Relaxed structures: In4GaP3Sb2

Biaxial strain was applied to In4GaP3Sb2 in the (11-20) plane. Positive strain is tensile. Indices refer to the conventional cell of the ordered crystal (R3m). The atoms and the rest of the lattice relaxed, so that the only stress is the imposed one.

In4GaP3Sb2 (R3m), relaxed in LAK (VASP):
{"group": "R3m", "cell": {"a": 4.365, "c": 53.889}, "sites": [["Ga", "3a", 0, 0, 0.5983], ["In", "3a", 0, 0, 0.0031], ["In", "3a", 0, 0, 0.2047], ["In", "3a", 0, 0, 0.3993], ["In", "3a", 0, 0, 0.7958], ["P", "3a", 0, 0, 0.0511], ["P", "3a", 0, 0, 0.2526], ["P", "3a", 0, 0, 0.4475], ["Sb", "3a", 0, 0, 0.6483], ["Sb", "3a", 0, 0, 0.8493]]}

In4GaP3Sb2 (R3m), relaxed in WC (SIESTA):
{"group": "R3m", "cell": {"a": 4.3, "c": 53.173}, "sites": [["Ga", "3a", 0, 0, 0.5979], ["In", "3a", 0, 0, 0.0032], ["In", "3a", 0, 0, 0.2047], ["In", "3a", 0, 0, 0.3994], ["In", "3a", 0, 0, 0.7961], ["P", "3a", 0, 0, 0.0512], ["P", "3a", 0, 0, 0.2528], ["P", "3a", 0, 0, 0.4478], ["Sb", "3a", 0, 0, 0.6479], ["Sb", "3a", 0, 0, 0.8492]]}

In4GaP3Sb2 (R3m), -1.5% biaxial strain in the (11-20) plane, relaxed in PBEsol (VASP):
{"group": "Cm", "cell": {"a": 7.286, "b": 4.326, "c": 17.53, "beta": 97.96}, "sites": [["Ga", "2a", 0.0974, 0.5, 0.793], ["In", "2a", 0.0056, 0, 0.0094], ["In", "2a", 0.2061, 0, 0.6138], ["In", "2a", 0.2992, 0.5, 0.3875], ["In", "2a", 0.4003, 0, 0.1978], ["P", "2a", 0.0493, 0, 0.1542], ["P", "2a", 0.2521, 0, 0.7589], ["P", "2a", 0.4483, 0, 0.3438], ["Sb", "2a", 0.1458, 0.5, 0.9439], ["Sb", "2a", 0.346, 0.5, 0.5477]]}

In4GaP3Sb2 (R3m), -1.5% biaxial strain in the (11-20) plane, relaxed in WC (SIESTA):
{"group": "Cm", "cell": {"a": 7.335, "b": 4.355, "c": 17.631, "beta": 97.97}, "sites": [["Ga", "2a", 0.0971, 0.5, 0.793], ["In", "2a", 0.0055, 0, 0.0091], ["In", "2a", 0.2059, 0, 0.6135], ["In", "2a", 0.2996, 0.5, 0.3878], ["In", "2a", 0.4003, 0, 0.1978], ["P", "2a", 0.0494, 0, 0.1542], ["P", "2a", 0.2516, 0, 0.7589], ["P", "2a", 0.4487, 0, 0.3439], ["Sb", "2a", 0.1459, 0.5, 0.9439], ["Sb", "2a", 0.346, 0.5, 0.5478]]}

In4GaP3Sb2 (R3m), -3% biaxial strain in the (11-20) plane, relaxed in PBEsol (VASP):
{"group": "Cm", "cell": {"a": 7.175, "b": 4.382, "c": 17.263, "beta": 97.96}, "sites": [["Ga", "2a", 0.0977, 0.5, 0.792], ["In", "2a", 0.0072, 0, 0.0092], ["In", "2a", 0.2056, 0, 0.6135], ["In", "2a", 0.3049, 0.5, 0.3868], ["In", "2a", 0.4015, 0, 0.1974], ["P", "2a", 0.0475, 0, 0.1551], ["P", "2a", 0.2509, 0, 0.7598], ["P", "2a", 0.4508, 0, 0.3445], ["Sb", "2a", 0.1428, 0.5, 0.944], ["Sb", "2a", 0.3411, 0.5, 0.5478]]}

In4GaP3Sb2 (R3m), -3% biaxial strain in the (11-20) plane, relaxed in LAK (VASP):
{"group": "Cm", "cell": {"a": 7.335, "b": 4.46, "c": 17.59, "beta": 97.99}, "sites": [["Ga", "2a", 0.099, 0.5, 0.7932], ["In", "2a", 0.0053, 0, 0.0088], ["In", "2a", 0.2098, 0, 0.6131], ["In", "2a", 0.301, 0.5, 0.3872], ["In", "2a", 0.3983, 0, 0.1974], ["P", "2a", 0.0455, 0, 0.1545], ["P", "2a", 0.2534, 0, 0.7587], ["P", "2a", 0.4479, 0, 0.3439], ["Sb", "2a", 0.1431, 0.5, 0.9448], ["Sb", "2a", 0.3468, 0.5, 0.5484]]}

In4GaP3Sb2 (R3m), -3% biaxial strain in the (11-20) plane, relaxed in WC (SIESTA):
{"group": "Cm", "cell": {"a": 7.224, "b": 4.413, "c": 17.363, "beta": 97.97}, "sites": [["Ga", "2a", 0.0966, 0.5, 0.7921], ["In", "2a", 0.0075, 0, 0.009], ["In", "2a", 0.2058, 0, 0.6131], ["In", "2a", 0.3054, 0.5, 0.3869], ["In", "2a", 0.4012, 0, 0.1974], ["P", "2a", 0.0472, 0, 0.1552], ["P", "2a", 0.25, 0, 0.7597], ["P", "2a", 0.4513, 0, 0.3447], ["Sb", "2a", 0.1434, 0.5, 0.9441], ["Sb", "2a", 0.3416, 0.5, 0.5479]]}

In4GaP3Sb2 (R3m), -4.5% biaxial strain in the (11-20) plane, relaxed in PBEsol (VASP):
{"group": "Cm", "cell": {"a": 7.064, "b": 4.446, "c": 16.996, "beta": 97.96}, "sites": [["Ga", "2a", 0.0984, 0.5, 0.7907], ["In", "2a", 0.0097, 0, 0.009], ["In", "2a", 0.2051, 0, 0.6134], ["In", "2a", 0.3133, 0.5, 0.3856], ["In", "2a", 0.4011, 0, 0.1969], ["P", "2a", 0.0433, 0, 0.1562], ["P", "2a", 0.2488, 0, 0.761], ["P", "2a", 0.4553, 0, 0.3454], ["Sb", "2a", 0.1399, 0.5, 0.944], ["Sb", "2a", 0.3351, 0.5, 0.5478]]}

In4GaP3Sb2 (R3m), -4.5% biaxial strain in the (11-20) plane, relaxed in WC (SIESTA):
{"group": "Cm", "cell": {"a": 7.112, "b": 4.477, "c": 17.094, "beta": 97.97}, "sites": [["Ga", "2a", 0.0973, 0.5, 0.7908], ["In", "2a", 0.01, 0, 0.0088], ["In", "2a", 0.204, 0, 0.613], ["In", "2a", 0.3144, 0.5, 0.3858], ["In", "2a", 0.4012, 0, 0.1969], ["P", "2a", 0.0436, 0, 0.1562], ["P", "2a", 0.248, 0, 0.7608], ["P", "2a", 0.4563, 0, 0.3455], ["Sb", "2a", 0.1407, 0.5, 0.9442], ["Sb", "2a", 0.3345, 0.5, 0.5479]]}

In4GaP3Sb2 (R3m), -4.5% biaxial strain in the (11-20) plane, other dimensions held, relaxed in PBEsol (VASP):
{"group": "Cm", "cell": {"a": 7.064, "b": 4.271, "c": 16.996, "beta": 97.96}, "sites": [["Ga", "2a", 0.0991, 0.5, 0.7907], ["In", "2a", 0.0075, 0, 0.0095], ["In", "2a", 0.2023, 0, 0.6148], ["In", "2a", 0.3074, 0.5, 0.3868], ["In", "2a", 0.4002, 0, 0.1973], ["P", "2a", 0.0467, 0, 0.1554], ["P", "2a", 0.2516, 0, 0.7611], ["P", "2a", 0.4535, 0, 0.3445], ["Sb", "2a", 0.1435, 0.5, 0.9426], ["Sb", "2a", 0.3382, 0.5, 0.5472]]}

In4GaP3Sb2 (R3m), -4.5% biaxial strain in the (11-20) plane, other dimensions held, relaxed in WC (SIESTA):
{"group": "Cm", "cell": {"a": 7.112, "b": 4.3, "c": 17.094, "beta": 97.97}, "sites": [["Ga", "2a", 0.0992, 0.5, 0.7907], ["In", "2a", 0.007, 0, 0.0093], ["In", "2a", 0.2008, 0, 0.6144], ["In", "2a", 0.3086, 0.5, 0.387], ["In", "2a", 0.4005, 0, 0.1974], ["P", "2a", 0.0471, 0, 0.1555], ["P", "2a", 0.2518, 0, 0.7609], ["P", "2a", 0.4546, 0, 0.3446], ["Sb", "2a", 0.1433, 0.5, 0.9427], ["Sb", "2a", 0.3371, 0.5, 0.5473]]}
